Orthorhombic CdFeSTe from first principles

The starting structure is that of CdMnTe2 (P4/mmm), with half of the Te replaced by S and Mn replaced by Fe in one ordered arrangement.

How was it computed?
GPAW relaxed the cell in PBEsol, with GPAW's PBE PAW data sets, plane waves to 800 eV, Gaussian smearing of 0.1 eV. That geometry also served for r2SCAN (VASP).

Computing times, on virtual CPUs of a shared server
Method | k-points | One run
PBEsol (GPAW) | 11×6×6 | 5.1 min on 8 CPUs
r2SCAN (VASP) | 11×6×6 | not given
One run is the wall time to compute the 8-atom cell from scratch, at fixed geometry with those k-points, plus any analysis of its bands, orbitals and charges, which differs between methods.

A machine-learned potential finds that this structure, once disturbed, distorts and gains at least 108 meV per atom. The density of states is a broadened average over interpolated bands, and can be 20% or more from the value at the Fermi level itself. The formation energy's elemental references include the S8 molecule. Bulk CdFeSTe was computed with one antiparallel order, which can lower its symmetry. At its relaxed geometry under PBEsol, the parallel order ends about 115 meV per magnetic atom higher, and no other order was tried.

Where are the atoms?
The crystal is orthorhombic (Pmmm). Its 8-atom cell in POSCAR format:
CdFeSTe
1.0
-3.7169 0 0
0 -3.8976 -5.6469
0 -3.8976 5.6469
S Fe Cd Te
2 2 2 2
Direct
0.5 0.75 0.75
0.5 0.25 0.25
0.5 0.5 0
0.5 0 0.5
0 0 0
0 0.5 0.5
0 0.75 0.25
0 0.25 0.75

What does the calculation predict?
Method | Formation energy (eV/atom) | Volume per atom (Å³) | Density of states within 0.4 eV of E_F (states/eV per atom)
PBEsol | 0.016 | 20.45 | 0.90
r2SCAN | n/a | n/a | 0.63

It has no band gap in PBEsol, and the states at the Fermi level are mainly Fe d.